BeLaMn12 (Fm-3c)

The starting structure is that of BeLaCu12 (Fm-3c), with Cu replaced by Mn.

Method
VASP relaxed the atoms and the lattice in PBE, with PBE PAW potentials (Be, Mn_pv, La), a 520 eV cutoff, Gaussian smearing of 0.1 eV and 4×4×4 k-points along the computed cell's own vectors. The spins are collinear and spin–orbit coupling is left out, so no moment has an orbital part. An atom's moment is the part within a sphere round it, so the atoms' moments needn't add up to the cell's.

Computing times, on virtual CPUs of a shared server
Method | k-points | Work | Runs | Total CPU time
PBE (VASP) | 4×4×4 | 1 cell of 28 atoms, relaxed | 3 | 2.5 h
A total includes any relaxation, mostly from another method's geometry, and further runs for band edges, spin states, other properties or references, whose cells and meshes can differ.

The PBE formation energy is against the pure elements, each relaxed by the same method, and has no fitted corrections. In a test on known compounds, such values lay typically 0.05 eV per atom from measured enthalpies, and over 0.18 in one case of ten.

Structure
The crystal is cubic (Fm-3c). Its 28-atom cell in JSON:
{"lattice_angstrom": [[0.0, 5.5677, 5.5677], [5.5677, 0.0, 5.5677], [5.5677, 5.5677, 0.0]], "species": ["Be", "Be", "Mn", "Mn", "Mn", "Mn", "Mn", "Mn", "Mn", "Mn", "Mn", "Mn", "Mn", "Mn", "Mn", "Mn", "Mn", "Mn", "Mn", "Mn", "Mn", "Mn", "Mn", "Mn", "Mn", "Mn", "La", "La"], "fractional": [[0.0, 0.0, 0.0], [0.5, 0.5, 0.5], [0.2913, 0.0582, 0.7087], [0.7087, 0.9418, 0.2913], [0.0582, 0.2913, 0.9418], [0.9418, 0.7087, 0.0582], [0.7913, 0.4418, 0.2087], [0.2087, 0.5582, 0.7913], [0.4418, 0.7913, 0.5582], [0.5582, 0.2087, 0.4418], [0.7087, 0.2913, 0.0582], [0.2913, 0.7087, 0.9418], [0.9418, 0.0582, 0.2913], [0.0582, 0.9418, 0.7087], [0.2087, 0.7913, 0.4418], [0.7913, 0.2087, 0.5582], [0.5582, 0.4418, 0.7913], [0.4418, 0.5582, 0.2087], [0.0582, 0.7087, 0.2913], [0.9418, 0.2913, 0.7087], [0.2913, 0.9418, 0.0582], [0.7087, 0.0582, 0.9418], [0.4418, 0.2087, 0.7913], [0.5582, 0.7913, 0.2087], [0.7913, 0.5582, 0.4418], [0.2087, 0.4418, 0.5582], [0.75, 0.75, 0.75], [0.25, 0.25, 0.25]]}

Spin moments in μB, in the same order of atoms:
PBE: 0.00 0.00 0.00 0.00 0.00 0.00 0.00 0.00 0.00 0.00 0.00 0.00 0.00 0.00 0.00 0.00 0.00 0.00 0.00 0.00 0.00 0.00 0.00 0.00 0.00 0.00 0.00 0.00

Results
Net spin moment of the 28-atom cell: PBE gives 0.00 μB
Formation energy: PBE gives 0.038 eV/atom
Volume: PBE gives 12.33 Å³ per atom

In PBE the state given has no atom with a moment of 0.1 μB or more, and no gap or one of under 0.1 eV. Its spins started with sizes of 4 μB on Mn. The crystal was relaxed from a start with parallel spins. No antiparallel start was tried, and one might keep its moments. The relaxation kept the symmetry of the atoms and their starting spins. Any distortions of under 0.02 Å were then averaged out.

As the formation energy is positive, the crystal is unstable against its elements in this method.